Ag4Hg2SiGeS6Te2 (Pm)

This crystal was derived from Ag2HgGeS3Te (Cm) by replacing 50% of the Ge by Si in an ordered pattern.

How was it computed?
HSE06: hybrid DFT (VASP), gave the structure
r2SCAN: meta-GGA DFT (VASP), relaxed for itself

Computing times, on virtual CPUs of a shared Intel Xeon server
Method | k-points | One run
HSE06 (VASP) | 2×2×2 | 5 min on 16 CPUs
r2SCAN (VASP) | 4×4×3 | 3.5 min on 6 CPUs
mBJ (VASP) | 4×4×3 | 7.2 min on 2 CPUs
OFR2 (VASP) | 4×4×3 | 7 min on 2 CPUs
M08-HX (VASP) | 2×2×2 | 16 min on 12 CPUs
One run is the wall time to compute the 16-atom cell from scratch, at fixed geometry with those k-points, plus any analysis of its bands, orbitals and charges, which differs between methods. Semilocal runs correct the energies, forces and stresses of HSE06 (VASP) for a coarse k-mesh, and a single run's time leaves them out.

Spin-orbit coupling is left out of the properties listed below, though the crystal holds Hg and Te. The formation energy's elemental references include the S8 molecule. The HSE06 k-mesh is coarse, which can put its gap about 0.05 eV off.

What does the calculation predict?
Property | Method and value
Band gap (eV) | HSE06 gives 0.99, r2SCAN gives 0.34
Formation energy (eV/atom) | HSE06 gives −0.302, r2SCAN gives −0.286
Volume per atom (Å³) | HSE06 gives 24.94, r2SCAN gives 24.62
Harmonic-mean electron mass (m_e) | r2SCAN gives 0.130

M08-HX typically makes a semiconductor's gap 2.1 eV too wide. The hybrid M08-HX in the program VASP disagrees on the band gap, giving 3.49 eV. PBEsol in the program VASP disagrees on the band gap, giving 0.00 eV.

What is known of its stability?
At 0 K, the machine-learned potential PET-OMat-S+D3(BJ) finds a vibration that is very soft or unstable.

Where are the atoms?
data_Ag4Hg2SiGeS6Te2
_symmetry_space_group_name_H-M 'Pm'
_symmetry_Int_Tables_number 6
_cell_length_a 7.197
_cell_length_b 8.054
_cell_length_c 7.351
_cell_angle_alpha 90
_cell_angle_beta 110.53
_cell_angle_gamma 90
loop_
_atom_site_label
_atom_site_fract_x
_atom_site_fract_y
_atom_site_fract_z
S1 0.8145 0 0.1428
S2 0.3266 0.5 0.6384
S3 0.8703 0.2769 0.6344
S4 0.3768 0.2162 0.1276
Si1 0.4982 0 0.0429
Ge1 0.9962 0.5 0.5398
Ag1 0.4907 0.2778 0.4915
Ag2 0.9956 0.211 0.9986
Te1 0.4056 0 0.6774
Te2 0.9084 0.5 0.1674
Hg1 0.9976 0 0.5188
Hg2 0.5025 0.5 0.0067